Relaxed structures: Cr3Ir

Hydrostatic pressure was applied to Cr3Ir. The atoms and the lattice relaxed at each pressure.

Cr3Ir (Pm-3n), relaxed in LDA (GPAW):
{"group": "Pm-3n", "cell": {"a": 4.557}, "sites": [["Cr", "6c", 0, 0.5, 0.25], ["Ir", "2a", 0, 0, 0]]}

Cr3Ir (Pm-3n), relaxed in rMS-RPBEl (VASP):
{"group": "Pm-3n", "cell": {"a": 4.596}, "sites": [["Cr", "6c", 0, 0.5, 0.25], ["Ir", "2a", 0, 0, 0]]}

Cr3Ir (Pm-3n), relaxed in MS2 (VASP):
{"group": "Pm-3n", "cell": {"a": 4.58}, "sites": [["Cr", "6c", 0, 0.5, 0.25], ["Ir", "2a", 0, 0, 0]]}

Cr3Ir (Pm-3n), at 5 GPa, relaxed in r2SCAN (VASP):
{"group": "Pm-3n", "cell": {"a": 4.581}, "sites": [["Cr", "6c", 0, 0.5, 0.25], ["Ir", "2a", 0, 0, 0]]}

Cr3Ir (Pm-3n), at 5 GPa, relaxed in PBEsol (Quantum ESPRESSO):
{"group": "Pm-3n", "cell": {"a": 4.567}, "sites": [["Cr", "6c", 0, 0.5, 0.25], ["Ir", "2a", 0, 0, 0]]}

Cr3Ir (Pm-3n), at 5 GPa, relaxed in LDA (GPAW):
{"group": "Pm-3n", "cell": {"a": 4.534}, "sites": [["Cr", "6c", 0, 0.5, 0.25], ["Ir", "2a", 0, 0, 0]]}

Cr3Ir (Pm-3n), at 5 GPa, relaxed in rMS-RPBEl (VASP):
{"group": "Pm-3n", "cell": {"a": 4.571}, "sites": [["Cr", "6c", 0, 0.5, 0.25], ["Ir", "2a", 0, 0, 0]]}

Cr3Ir (Pm-3n), at 5 GPa, relaxed in MS2 (VASP):
{"group": "Pm-3n", "cell": {"a": 4.556}, "sites": [["Cr", "6c", 0, 0.5, 0.25], ["Ir", "2a", 0, 0, 0]]}

Cr3Ir (Pm-3n), at 10 GPa, relaxed in r2SCAN (VASP):
{"group": "Pm-3n", "cell": {"a": 4.558}, "sites": [["Cr", "6c", 0, 0.5, 0.25], ["Ir", "2a", 0, 0, 0]]}

Cr3Ir (Pm-3n), at 10 GPa, relaxed in PBEsol (Quantum ESPRESSO):
{"group": "Pm-3n", "cell": {"a": 4.545}, "sites": [["Cr", "6c", 0, 0.5, 0.25], ["Ir", "2a", 0, 0, 0]]}

Cr3Ir (Pm-3n), at 10 GPa, relaxed in LDA (GPAW):
{"group": "Pm-3n", "cell": {"a": 4.512}, "sites": [["Cr", "6c", 0, 0.5, 0.25], ["Ir", "2a", 0, 0, 0]]}

Cr3Ir (Pm-3n), at 10 GPa, relaxed in rMS-RPBEl (VASP):
{"group": "Pm-3n", "cell": {"a": 4.548}, "sites": [["Cr", "6c", 0, 0.5, 0.25], ["Ir", "2a", 0, 0, 0]]}

Cr3Ir (Pm-3n), at 10 GPa, relaxed in MS2 (VASP):
{"group": "Pm-3n", "cell": {"a": 4.534}, "sites": [["Cr", "6c", 0, 0.5, 0.25], ["Ir", "2a", 0, 0, 0]]}

Cr3Ir (Pm-3n), at 15 GPa, relaxed in r2SCAN (VASP):
{"group": "Pm-3n", "cell": {"a": 4.537}, "sites": [["Cr", "6c", 0, 0.5, 0.25], ["Ir", "2a", 0, 0, 0]]}

Cr3Ir (Pm-3n), at 15 GPa, relaxed in PBEsol (Quantum ESPRESSO):
{"group": "Pm-3n", "cell": {"a": 4.523}, "sites": [["Cr", "6c", 0, 0.5, 0.25], ["Ir", "2a", 0, 0, 0]]}

Cr3Ir (Pm-3n), at 15 GPa, relaxed in LDA (GPAW):
{"group": "Pm-3n", "cell": {"a": 4.492}, "sites": [["Cr", "6c", 0, 0.5, 0.25], ["Ir", "2a", 0, 0, 0]]}

Cr3Ir (Pm-3n), at 15 GPa, relaxed in rMS-RPBEl (VASP):
{"group": "Pm-3n", "cell": {"a": 4.527}, "sites": [["Cr", "6c", 0, 0.5, 0.25], ["Ir", "2a", 0, 0, 0]]}

Cr3Ir (Pm-3n), at 15 GPa, relaxed in MS2 (VASP):
{"group": "Pm-3n", "cell": {"a": 4.513}, "sites": [["Cr", "6c", 0, 0.5, 0.25], ["Ir", "2a", 0, 0, 0]]}
